Computed properties of ZrRu3Si2Ge2 (Pm)

ZrRu3Si2Ge2 was derived from HfPt3Si2Ge2 (Pm; itself made from PtSi by substitution) by replacing Hf by Zr, then replacing Pt by Ru.

Method
Structure relaxed by r2SCAN in the program VASP.

Computing times, on virtual CPUs of a shared server
Method | k-points | One run
r2SCAN (VASP) | 7×11×6 | not given
r2SCAN (GPAW) | 7×11×6 | 6.7 min on 8 CPUs
TPSS (VASP) | 7×11×6 | not given
One run is the wall time to compute the 8-atom cell from scratch, at fixed geometry with those k-points, plus any analysis of its bands, orbitals and charges, which differs between methods.

A machine-learned potential finds that this structure, once disturbed, distorts and gains at least 34 meV per atom. The density of states is a broadened average over interpolated bands, and can be 20% or more from the value at the Fermi level itself.

Properties
Method | Formation energy (eV/atom) | Volume per atom (Å³) | Density of states at E_F (states/eV per atom)
r2SCAN | −0.359 | 15.87 | 0.43

It has no band gap in r2SCAN, and the states at the Fermi level are mainly Ru d. The machine-learned potential MACE-MPA-0 has no result, as it relaxes the crystal to another structure.

Structure
The crystal is monoclinic (Pm). Its primitive cell in extended XYZ format, in Å:
8
Lattice="0 5.6357 -0.014 3.8866 0 0 0 0.1172 -5.7952" pbc="T T T"
Si 1.943 2.274 -5.259
Si 1.943 4.422 -3.456
Ge 0 3.655 -0.651
Ge 0 1.166 -2.112
Zr 0 0.274 -4.857
Ru 0 2.948 -3.968
Ru 1.943 2.72 -1.841
Ru 1.943 5.553 -1.092